Relaxed structures: MoVS2Se2

Superlattices of MoVS2Se2 and MoVTe2Se2 were built with (0001) interfaces. Each has n planes of S and then n of Te, and n was varied. Each stands free: its atoms and lattice relaxed, so the two kinds of layer share one in-plane lattice. The two pure crystals are given unstrained, in the same structure.

MoVTeSSe2 (P3m1), 2 + 2 superlattice, spin-polarized, relaxed in rev-vdW-DF2 (VASP):
{"group": "P3m1", "cell": {"a": 3.33, "c": 25.824}, "sites": [["Mo", "1a", 0, 0, 0.3743], ["Mo", "1a", 0, 0, 0.8748], ["S", "1a", 0, 0, 0.6926], ["S", "1c", "2/3", "1/3", 0.9328], ["Se", "1a", 0, 0, 0.0503], ["Se", "1a", 0, 0, 0.5757], ["Se", "1c", "2/3", "1/3", 0.3104], ["Se", "1c", "2/3", "1/3", 0.8096], ["Te", "1a", 0, 0, 0.1827], ["Te", "1c", "2/3", "1/3", 0.4484], ["V", "1c", "2/3", "1/3", 0.1095], ["V", "1c", "2/3", "1/3", 0.639]]}

MoVTe2Se2 (P3m1), spin-polarized, relaxed in rev-vdW-DF2 (VASP):
{"group": "P3m1", "cell": {"a": 3.435, "c": 13.284}, "sites": [["Mo", "1b", "1/3", "2/3", 0.7453], ["Se", "1a", 0, 0, 0.6239], ["Se", "1b", "1/3", "2/3", 0.1271], ["Te", "1a", 0, 0, 0.886], ["Te", "1b", "1/3", "2/3", 0.3783], ["V", "1a", 0, 0, 0.2394]]}
